Relaxed structures: MgHg4S2Se3

In MgHg4S2Se3, a fraction x of the Mg atoms was replaced by Be. Every composition used one cell of 20 atoms with 2 of these sites, and the atoms and the lattice relaxed.

MgBeHg8S4Se6 (C2), relaxed in PBEsol (VASP) (doubtful: it relaxed to a cell whose proportions differ from the given one's by over 8%):
{"group": "C2", "cell": {"a": 5.925, "b": 29.45, "c": 5.927, "beta": 90.05}, "sites": [["Be", "2a", 0, 0.5022, 0], ["Hg", "2a", 0, 0.0983, 0], ["Hg", "2a", 0, 0.299, 0], ["Hg", "2a", 0, 0.6952, 0], ["Hg", "2a", 0, 0.9058, 0], ["Hg", "2b", 0, 0.1993, 0.5], ["Hg", "2b", 0, 0.4062, 0.5], ["Hg", "2b", 0, 0.5978, 0.5], ["Hg", "2b", 0, 0.7938, 0.5], ["Mg", "2b", 0, 0.0021, 0.5], ["S", "4c", 0.2464, 0.1478, 0.2546], ["S", "4c", 0.2493, 0.2469, 0.7568], ["Se", "4c", 0.2265, 0.4609, 0.7741], ["Se", "4c", 0.2268, 0.5433, 0.2261], ["Se", "4c", 0.2448, 0.8512, 0.7438]]}

BeHg4S2Se3 (Imm2), relaxed in r2SCAN (VASP):
{"group": "Imm2", "cell": {"a": 4.09, "b": 4.092, "c": 30.398}, "sites": [["Be", "2b", 0, 0.5, 0.498], ["Hg", "2b", 0, 0.5, 0.0908], ["Hg", "2b", 0, 0.5, 0.3038], ["Hg", "2b", 0, 0.5, 0.7022], ["Hg", "2b", 0, 0.5, 0.9054], ["S", "2a", 0, 0, 0.3545], ["S", "2a", 0, 0, 0.7529], ["Se", "2a", 0, 0, 0.1464], ["Se", "2a", 0, 0, 0.5346], ["Se", "2a", 0, 0, 0.9615]]}

BeHg4S2Se3 (Imm2), relaxed in PBEsol (VASP) (doubtful: it relaxed to a cell whose proportions differ from the given one's by over 8%):
{"group": "Imm2", "cell": {"a": 4.067, "b": 4.071, "c": 30.046}, "sites": [["Be", "2a", 0, 0, 0.5021], ["Hg", "2a", 0, 0, 0.0948], ["Hg", "2a", 0, 0, 0.2977], ["Hg", "2a", 0, 0, 0.6962], ["Hg", "2a", 0, 0, 0.9092], ["S", "2b", 0, 0.5, 0.247], ["S", "2b", 0, 0.5, 0.6455], ["Se", "2b", 0, 0.5, 0.0386], ["Se", "2b", 0, 0.5, 0.4655], ["Se", "2b", 0, 0.5, 0.8535]]}
